PbGeSi3 (Imm2)

This crystal was modelled from SnGeSi3 (Imm2; itself made from Si by substitution) by replacing Sn by Pb.

The geometry is from r2SCAN (VASP, 520 eV cutoff) under symmetry constraints. Single-point runs followed with the hybrid HSE06 (VASP). Values from PBEsol (VASP) and the machine-learned potential PET-OMat-S follow a separate relaxation.

Computing times, on virtual CPUs of a shared Intel Xeon server
Method | k-points | One run
r2SCAN (VASP) | 7×7×7 | not given
r2SCAN (GPAW) | 7×7×7 | 19 min on 8 CPUs
PBEsol (VASP) | 7×7×7 | not given
rSCAN (VASP) | 7×7×7 | not given
HSE06 (VASP) | 4×4×4 | not given
PET-OMat-S | n/a | under 1 s on 1 CPU
One run is the wall time to compute the 10-atom cell from scratch, at fixed geometry with those k-points, plus any analysis of its bands, orbitals and charges, which differs between methods.

Spin-orbit coupling is left out of the properties listed below, though the crystal holds Pb. The density of states is a broadened average over interpolated bands, and can be 20% or more from the value at the Fermi level itself.

{"space_group": "Imm2 (No. 44)", "abc_angstrom": [4.062, 20.319, 5.803], "angles": [90, 90, 90], "sites": [["Si", "4d", 0, 0.2909, 0.7692], ["Si", "2b", 0.5, 0, 0.2777], ["Si", "4d", 0, 0.0979, 0.7163], ["Si", "2a", 0, 0, 0.4974], ["Ge", "4d", 0, 0.1999, 0.5018], ["Pb", "4d", 0, 0.3967, 0.5002]]}

At 0 K, PET-OMat-S finds no imaginary vibration in a supercell of 80 atoms. In r2SCAN it is unstable against its elements.

Property | Method and value
Band gap (eV) | r2SCAN gives 0.06, HSE06 gives 0.39, PBEsol gives 0.00
Formation energy (eV/atom) | r2SCAN gives 0.217, PBEsol gives 0.229, PET-OMat-S gives 0.236
Volume per atom (Å³) | r2SCAN gives 23.95, PBEsol gives 23.81, PET-OMat-S gives 24.69
Bulk modulus (GPa) | PET-OMat-S gives 59
Density of states at E_F (states/eV per atom) | PBEsol gives 0.05